Relaxed structures: SiO2

A uniaxial stress strained SiO2 along [100]. Positive strain is tensile. The atoms and the rest of the lattice relaxed, so that the only stress is the imposed one.

SiO2 (P42/mnm), relaxed in RPBE+D3 (VASP):
{"group": "P4_2/mnm", "cell": {"a": 4.226, "c": 2.688}, "sites": [["O", "4f", 0.1938, 0.8062, 0.5], ["Si", "2a", 0, 0, 0]]}

SiO2 (P42/mnm), -1% uniaxial strain along [100], relaxed in PBEsol (Quantum ESPRESSO):
{"group": "Pnnm", "cell": {"a": 4.144, "b": 4.204, "c": 2.679}, "sites": [["O", "4g", 0.1976, 0.809, 0.5], ["Si", "2a", 0, 0, 0]]}

SiO2 (P42/mnm), -1% uniaxial strain along [100], relaxed in RPBE+D3 (VASP):
{"group": "Pnnm", "cell": {"a": 4.184, "b": 4.243, "c": 2.692}, "sites": [["O", "4g", 0.1973, 0.809, 0.5], ["Si", "2a", 0, 0, 0]]}

SiO2 (P42/mnm), +1% uniaxial strain along [100], relaxed in PBEsol (Quantum ESPRESSO):
{"group": "Pnnm", "cell": {"a": 4.169, "b": 4.228, "c": 2.671}, "sites": [["O", "4g", 0.1965, 0.809, 0.5], ["Si", "2a", 0, 0, 0]]}

SiO2 (P42/mnm), +1% uniaxial strain along [100], relaxed in RPBE+D3 (VASP):
{"group": "Pnnm", "cell": {"a": 4.21, "b": 4.268, "c": 2.684}, "sites": [["O", "4g", 0.1965, 0.8095, 0.5], ["Si", "2a", 0, 0, 0]]}

SiO2 (P42/mnm), +2% uniaxial strain along [100], relaxed in PBEsol (Quantum ESPRESSO):
{"group": "Pnnm", "cell": {"a": 4.154, "b": 4.269, "c": 2.667}, "sites": [["O", "4g", 0.1988, 0.8119, 0.5], ["Si", "2a", 0, 0, 0]]}

SiO2 (P42/mnm), +2% uniaxial strain along [100], relaxed in RPBE+D3 (VASP):
{"group": "Pnnm", "cell": {"a": 4.195, "b": 4.311, "c": 2.679}, "sites": [["O", "4g", 0.1989, 0.8126, 0.5], ["Si", "2a", 0, 0, 0]]}

SiO2 (P42/mnm), +2% uniaxial strain along [100], other dimensions held, relaxed in PBEsol (Quantum ESPRESSO):
{"group": "Pnnm", "cell": {"a": 4.186, "b": 4.269, "c": 2.675}, "sites": [["O", "4g", 0.1966, 0.8106, 0.5], ["Si", "2a", 0, 0, 0]]}

SiO2 (P42/mnm), +2% uniaxial strain along [100], other dimensions held, relaxed in RPBE+D3 (VASP):
{"group": "Pnnm", "cell": {"a": 4.226, "b": 4.311, "c": 2.688}, "sites": [["O", "4g", 0.1967, 0.8113, 0.5], ["Si", "2a", 0, 0, 0]]}
